CaTiH6 (R-3m)

This crystal was derived from SrCrF6 (R-3m) by replacing Cr by Ti, then replacing Sr by Ca, then replacing F by H.

Method
Our DFT code relaxed the cell in HSE06, with our DFT code's soft PAW datasets, plane waves to 420 eV, Gaussian smearing of 0.02 eV. That geometry also served for RPA@r2SCAN (VASP). A copy was also relaxed with r2SCAN (our DFT code).

Computing times, on virtual CPUs of a shared AMD EPYC server
Method | k-points | One run
HSE06 (our DFT code) | 6×6×6 | 40 s on 1 CPU
HSE06 (VASP) | 4×4×4 | not given
r2SCAN (our DFT code) | 6×6×6 | 13 s on 1 CPU
r2SCAN+D3(BJ) (our DFT code) | 6×6×6 | 6.1 s on 1 CPU
TASK (GPAW) | 6×6×6 | not given
M06-SX (VASP) | 3×3×3 | not given
RPA@r2SCAN (VASP) | n/a | not given
One run is the wall time to compute the 8-atom cell from scratch, at fixed geometry with those k-points, plus any analysis of its bands, orbitals and charges, which differs between methods. Semilocal runs correct the energies, forces and stresses of HSE06 (VASP) for a coarse k-mesh, and a single run's time leaves them out. The RPA's time for a cell covers about twenty starts of its program, on the primitive cell and several k-meshes, which count as one run.

A machine-learned potential finds that this structure, once disturbed, distorts and gains at least 335 meV per atom. The RPA's numerical error is about 5 meV per atom in a crystal with a clear gap and 15 in one without, or at times three times that, so it doesn't resolve smaller differences.

Structure
The crystal is trigonal (R-3m). Its primitive cell in extended XYZ format, in Å:
8
Lattice="3.228 1.8637 2.186 -3.228 1.8637 2.186 0 -3.7273 2.186" pbc="T T T"
H 1.136 -0.656 4.509
H -1.136 0.656 2.049
H 0 1.312 4.509
H 0 -1.312 2.049
H -1.136 -0.656 4.509
H 1.136 0.656 2.049
Ti 0 0 3.279
Ca 0 0 0

Properties
Band gap (eV): HSE06 gives 1.09, r2SCAN gives 0.10
Formation energy (eV/atom): HSE06 gives −0.094, r2SCAN gives −0.094, RPA@r2SCAN gives −0.011
Volume per atom (Å³): HSE06 gives 9.86, r2SCAN gives 9.66

In HSE06 the gap is direct; the valence edge is mainly H s; the conduction edge is mainly Ti d. The hybrid M06-SX in the program VASP disagrees on the band gap, giving 1.62 eV. Local-orbital WC in the program SIESTA disagrees on the volume per atom, giving 8.52 Å³.

Stability
At 0 K, PBEsol in our DFT code finds it unstable against strain.